Relaxed structures: ZrSeTe

Sheets with different numbers of (100) layers were taken from layered ZrSeTe, stacked as in the bulk. Indices refer to the conventional cell of the ordered crystal (C2/m). On the hexagonal axes of the simpler crystal in which Se and Te aren't told apart, (100) is of the type {0001}. Each sheet stands free in vacuum, and its atoms and in-plane lattice relaxed.

ZrSeTe (C2/m), relaxed in rev-vdW-DF2 (Quantum ESPRESSO):
{"group": "C2/m", "cell": {"a": 14.453, "b": 3.85, "c": 6.679, "beta": 115.87}, "sites": [["Se", "4i", 0.1298, 0.5, 0.2995], ["Te", "4i", 0.109, 0, 0.7868], ["Zr", "4i", 0.2495, 0, 0.2593]]}

A sheet of ZrSeTe (C2/m), 1 layer, relaxed in r2SCAN+D3(BJ) (VASP):
6
Lattice="6.7468 0 0 0 3.9032 0 0 0 16.671" pbc="T T F"
Te 4.604 0 6.526
Se 1.193 1.952 6.818
Zr 0.148 0 8.32
Zr 3.408 1.952 8.351
Se 2.363 0 9.853
Te 5.699 1.952 10.145

A sheet of ZrSeTe (C2/m), 1 layer, relaxed in rev-vdW-DF2 (Quantum ESPRESSO):
6
Lattice="6.6877 0 0 0 3.8618 0 0 0 16.671" pbc="T T F"
Te 4.564 0 6.502
Se 1.185 1.931 6.786
Zr 0.149 0 8.317
Zr 3.377 1.931 8.354
Se 2.34 0 9.885
Te 5.649 1.931 10.169

A sheet of ZrSeTe (C2/m), 2 layers, relaxed in r2SCAN+D3(BJ) (VASP):
12
Lattice="6.7363 0 0 0 3.8965 0 0 0 23.1551" pbc="T T F"
Te 4.581 0 6.489
Se 1.172 1.948 6.781
Zr 0.132 0 8.292
Zr 3.382 1.948 8.31
Se 2.345 0 9.825
Te 5.667 1.948 10.106
Te 1.435 1.948 13.049
Se 4.757 0 13.33
Zr 3.72 1.948 14.845
Zr 0.234 0 14.863
Se 5.93 1.948 16.374
Te 2.521 0 16.666

A sheet of ZrSeTe (C2/m), 2 layers, relaxed in rev-vdW-DF2 (Quantum ESPRESSO):
12
Lattice="6.6803 0 0 0 3.8573 0 0 0 23.1551" pbc="T T F"
Te 4.566 0 6.478
Se 1.186 1.929 6.762
Zr 0.155 0 8.304
Zr 3.374 1.929 8.327
Se 2.346 0 9.875
Te 5.642 1.929 10.146
Te 1.401 1.929 13.009
Se 4.697 0 13.28
Zr 3.669 1.929 14.828
Zr 0.207 0 14.851
Se 5.857 1.929 16.393
Te 2.477 0 16.677
